Relaxed structures: Mg4IrPtAl2

Biaxial strain was applied to Mg4IrPtAl2 in the (0001) plane. Positive strain is tensile. The atoms and the rest of the lattice relaxed, so that the only stress is the imposed one.

Mg4IrPtAl2 (P-6m2), relaxed in PBEsol (VASP):
{"group": "P-6m2", "cell": {"a": 4.324, "c": 8.626}, "sites": [["Al", "1e", "2/3", "1/3", 0], ["Al", "1f", "2/3", "1/3", 0.5], ["Ir", "1a", 0, 0, 0], ["Mg", "2g", 0, 0, 0.327], ["Mg", "2h", "1/3", "2/3", 0.1677], ["Pt", "1d", "1/3", "2/3", 0.5]]}

Mg4IrPtAl2 (P-6m2), relaxed in SCAN+rVV10 (VASP):
{"group": "P-6m2", "cell": {"a": 4.302, "c": 8.561}, "sites": [["Al", "1e", "2/3", "1/3", 0], ["Al", "1f", "2/3", "1/3", 0.5], ["Ir", "1a", 0, 0, 0], ["Mg", "2g", 0, 0, 0.3274], ["Mg", "2h", "1/3", "2/3", 0.1676], ["Pt", "1d", "1/3", "2/3", 0.5]]}

Mg4IrPtAl2 (P-6m2), relaxed in HSE06 (VASP):
{"group": "P-6m2", "cell": {"a": 4.336, "c": 8.604}, "sites": [["Al", "1e", "2/3", "1/3", 0], ["Al", "1f", "2/3", "1/3", 0.5], ["Ir", "1a", 0, 0, 0], ["Mg", "2g", 0, 0, 0.3287], ["Mg", "2h", "1/3", "2/3", 0.1687], ["Pt", "1d", "1/3", "2/3", 0.5]]}

Mg4IrPtAl2 (P-6m2), -2% biaxial strain in the (0001) plane, relaxed in r2SCAN (VASP):
{"group": "P-6m2", "cell": {"a": 4.236, "c": 8.797}, "sites": [["Al", "1e", "2/3", "1/3", 0], ["Al", "1f", "2/3", "1/3", 0.5], ["Ir", "1a", 0, 0, 0], ["Mg", "2g", 0, 0, 0.3288], ["Mg", "2h", "1/3", "2/3", 0.167], ["Pt", "1d", "1/3", "2/3", 0.5]]}

Mg4IrPtAl2 (P-6m2), -2% biaxial strain in the (0001) plane, relaxed in PBEsol (VASP):
{"group": "P-6m2", "cell": {"a": 4.238, "c": 8.759}, "sites": [["Al", "1e", "2/3", "1/3", 0], ["Al", "1f", "2/3", "1/3", 0.5], ["Ir", "1a", 0, 0, 0], ["Mg", "2g", 0, 0, 0.3277], ["Mg", "2h", "1/3", "2/3", 0.1679], ["Pt", "1d", "1/3", "2/3", 0.5]]}

Mg4IrPtAl2 (P-6m2), -2% biaxial strain in the (0001) plane, relaxed in SCAN+rVV10 (VASP):
{"group": "P-6m2", "cell": {"a": 4.216, "c": 8.697}, "sites": [["Al", "1e", "2/3", "1/3", 0], ["Al", "1f", "2/3", "1/3", 0.5], ["Ir", "1a", 0, 0, 0], ["Mg", "2g", 0, 0, 0.3282], ["Mg", "2h", "1/3", "2/3", 0.1674], ["Pt", "1d", "1/3", "2/3", 0.5]]}

Mg4IrPtAl2 (P-6m2), -2% biaxial strain in the (0001) plane, relaxed in HSE06 (VASP):
{"group": "P-6m2", "cell": {"a": 4.25, "c": 8.733}, "sites": [["Al", "1e", "2/3", "1/3", 0], ["Al", "1f", "2/3", "1/3", 0.5], ["Ir", "1a", 0, 0, 0], ["Mg", "2g", 0, 0, 0.3296], ["Mg", "2h", "1/3", "2/3", 0.1692], ["Pt", "1d", "1/3", "2/3", 0.5]]}

Mg4IrPtAl2 (P-6m2), -1% biaxial strain in the (0001) plane, relaxed in r2SCAN (VASP):
{"group": "P-6m2", "cell": {"a": 4.279, "c": 8.73}, "sites": [["Al", "1e", "2/3", "1/3", 0], ["Al", "1f", "2/3", "1/3", 0.5], ["Ir", "1a", 0, 0, 0], ["Mg", "2g", 0, 0, 0.3283], ["Mg", "2h", "1/3", "2/3", 0.1669], ["Pt", "1d", "1/3", "2/3", 0.5]]}

Mg4IrPtAl2 (P-6m2), -1% biaxial strain in the (0001) plane, relaxed in PBEsol (VASP):
{"group": "P-6m2", "cell": {"a": 4.281, "c": 8.693}, "sites": [["Al", "1e", "2/3", "1/3", 0], ["Al", "1f", "2/3", "1/3", 0.5], ["Ir", "1a", 0, 0, 0], ["Mg", "2g", 0, 0, 0.3274], ["Mg", "2h", "1/3", "2/3", 0.1678], ["Pt", "1d", "1/3", "2/3", 0.5]]}

Mg4IrPtAl2 (P-6m2), -1% biaxial strain in the (0001) plane, relaxed in SCAN+rVV10 (VASP):
{"group": "P-6m2", "cell": {"a": 4.259, "c": 8.631}, "sites": [["Al", "1e", "2/3", "1/3", 0], ["Al", "1f", "2/3", "1/3", 0.5], ["Ir", "1a", 0, 0, 0], ["Mg", "2g", 0, 0, 0.3277], ["Mg", "2h", "1/3", "2/3", 0.1674], ["Pt", "1d", "1/3", "2/3", 0.5]]}

Mg4IrPtAl2 (P-6m2), -1% biaxial strain in the (0001) plane, relaxed in HSE06 (VASP):
{"group": "P-6m2", "cell": {"a": 4.293, "c": 8.678}, "sites": [["Al", "1e", "2/3", "1/3", 0], ["Al", "1f", "2/3", "1/3", 0.5], ["Ir", "1a", 0, 0, 0], ["Mg", "2g", 0, 0, 0.329], ["Mg", "2h", "1/3", "2/3", 0.1689], ["Pt", "1d", "1/3", "2/3", 0.5]]}

Mg4IrPtAl2 (P-6m2), +1% biaxial strain in the (0001) plane, relaxed in r2SCAN (VASP):
{"group": "P-6m2", "cell": {"a": 4.366, "c": 8.591}, "sites": [["Al", "1e", "2/3", "1/3", 0], ["Al", "1f", "2/3", "1/3", 0.5], ["Ir", "1a", 0, 0, 0], ["Mg", "2g", 0, 0, 0.3277], ["Mg", "2h", "1/3", "2/3", 0.167], ["Pt", "1d", "1/3", "2/3", 0.5]]}

Mg4IrPtAl2 (P-6m2), +1% biaxial strain in the (0001) plane, relaxed in PBEsol (VASP):
{"group": "P-6m2", "cell": {"a": 4.368, "c": 8.551}, "sites": [["Al", "1e", "2/3", "1/3", 0], ["Al", "1f", "2/3", "1/3", 0.5], ["Ir", "1a", 0, 0, 0], ["Mg", "2g", 0, 0, 0.3269], ["Mg", "2h", "1/3", "2/3", 0.1679], ["Pt", "1d", "1/3", "2/3", 0.5]]}

Mg4IrPtAl2 (P-6m2), +1% biaxial strain in the (0001) plane, relaxed in SCAN+rVV10 (VASP):
{"group": "P-6m2", "cell": {"a": 4.345, "c": 8.481}, "sites": [["Al", "1e", "2/3", "1/3", 0], ["Al", "1f", "2/3", "1/3", 0.5], ["Ir", "1a", 0, 0, 0], ["Mg", "2g", 0, 0, 0.3273], ["Mg", "2h", "1/3", "2/3", 0.168], ["Pt", "1d", "1/3", "2/3", 0.5]]}

Mg4IrPtAl2 (P-6m2), +1% biaxial strain in the (0001) plane, relaxed in HSE06 (VASP):
{"group": "P-6m2", "cell": {"a": 4.38, "c": 8.538}, "sites": [["Al", "1e", "2/3", "1/3", 0], ["Al", "1f", "2/3", "1/3", 0.5], ["Ir", "1a", 0, 0, 0], ["Mg", "2g", 0, 0, 0.3284], ["Mg", "2h", "1/3", "2/3", 0.1687], ["Pt", "1d", "1/3", "2/3", 0.5]]}

Mg4IrPtAl2 (P-6m2), +2% biaxial strain in the (0001) plane, relaxed in r2SCAN (VASP):
{"group": "P-6m2", "cell": {"a": 4.409, "c": 8.504}, "sites": [["Al", "1e", "2/3", "1/3", 0], ["Al", "1f", "2/3", "1/3", 0.5], ["Ir", "1a", 0, 0, 0], ["Mg", "2g", 0, 0, 0.3277], ["Mg", "2h", "1/3", "2/3", 0.1673], ["Pt", "1d", "1/3", "2/3", 0.5]]}

Mg4IrPtAl2 (P-6m2), +2% biaxial strain in the (0001) plane, relaxed in PBEsol (VASP):
{"group": "P-6m2", "cell": {"a": 4.411, "c": 8.465}, "sites": [["Al", "1e", "2/3", "1/3", 0], ["Al", "1f", "2/3", "1/3", 0.5], ["Ir", "1a", 0, 0, 0], ["Mg", "2g", 0, 0, 0.327], ["Mg", "2h", "1/3", "2/3", 0.1681], ["Pt", "1d", "1/3", "2/3", 0.5]]}

Mg4IrPtAl2 (P-6m2), +2% biaxial strain in the (0001) plane, relaxed in SCAN+rVV10 (VASP):
{"group": "P-6m2", "cell": {"a": 4.388, "c": 8.399}, "sites": [["Al", "1e", "2/3", "1/3", 0], ["Al", "1f", "2/3", "1/3", 0.5], ["Ir", "1a", 0, 0, 0], ["Mg", "2g", 0, 0, 0.3273], ["Mg", "2h", "1/3", "2/3", 0.1683], ["Pt", "1d", "1/3", "2/3", 0.5]]}

Mg4IrPtAl2 (P-6m2), +2% biaxial strain in the (0001) plane, relaxed in HSE06 (VASP):
{"group": "P-6m2", "cell": {"a": 4.423, "c": 8.484}, "sites": [["Al", "1e", "2/3", "1/3", 0], ["Al", "1f", "2/3", "1/3", 0.5], ["Ir", "1a", 0, 0, 0], ["Mg", "2g", 0, 0, 0.3278], ["Mg", "2h", "1/3", "2/3", 0.1687], ["Pt", "1d", "1/3", "2/3", 0.5]]}

Mg4IrPtAl2 (P-6m2), +2% biaxial strain in the (0001) plane, other dimensions held, relaxed in r2SCAN (VASP):
{"group": "P-6m2", "cell": {"a": 4.409, "c": 8.666}, "sites": [["Al", "1e", "2/3", "1/3", 0], ["Al", "1f", "2/3", "1/3", 0.5], ["Ir", "1a", 0, 0, 0], ["Mg", "2g", 0, 0, 0.3278], ["Mg", "2h", "1/3", "2/3", 0.1664], ["Pt", "1d", "1/3", "2/3", 0.5]]}

Mg4IrPtAl2 (P-6m2), +2% biaxial strain in the (0001) plane, other dimensions held, relaxed in PBEsol (VASP):
{"group": "P-6m2", "cell": {"a": 4.411, "c": 8.626}, "sites": [["Al", "1e", "2/3", "1/3", 0], ["Al", "1f", "2/3", "1/3", 0.5], ["Ir", "1a", 0, 0, 0], ["Mg", "2g", 0, 0, 0.327], ["Mg", "2h", "1/3", "2/3", 0.1673], ["Pt", "1d", "1/3", "2/3", 0.5]]}

Mg4IrPtAl2 (P-6m2), +2% biaxial strain in the (0001) plane, other dimensions held, relaxed in SCAN+rVV10 (VASP):
{"group": "P-6m2", "cell": {"a": 4.388, "c": 8.562}, "sites": [["Al", "1e", "2/3", "1/3", 0], ["Al", "1f", "2/3", "1/3", 0.5], ["Ir", "1a", 0, 0, 0], ["Mg", "2g", 0, 0, 0.3275], ["Mg", "2h", "1/3", "2/3", 0.1674], ["Pt", "1d", "1/3", "2/3", 0.5]]}

Mg4IrPtAl2 (P-6m2), +2% biaxial strain in the (0001) plane, other dimensions held, relaxed in HSE06 (VASP):
{"group": "P-6m2", "cell": {"a": 4.423, "c": 8.604}, "sites": [["Al", "1e", "2/3", "1/3", 0], ["Al", "1f", "2/3", "1/3", 0.5], ["Ir", "1a", 0, 0, 0], ["Mg", "2g", 0, 0, 0.3284], ["Mg", "2h", "1/3", "2/3", 0.1682], ["Pt", "1d", "1/3", "2/3", 0.5]]}
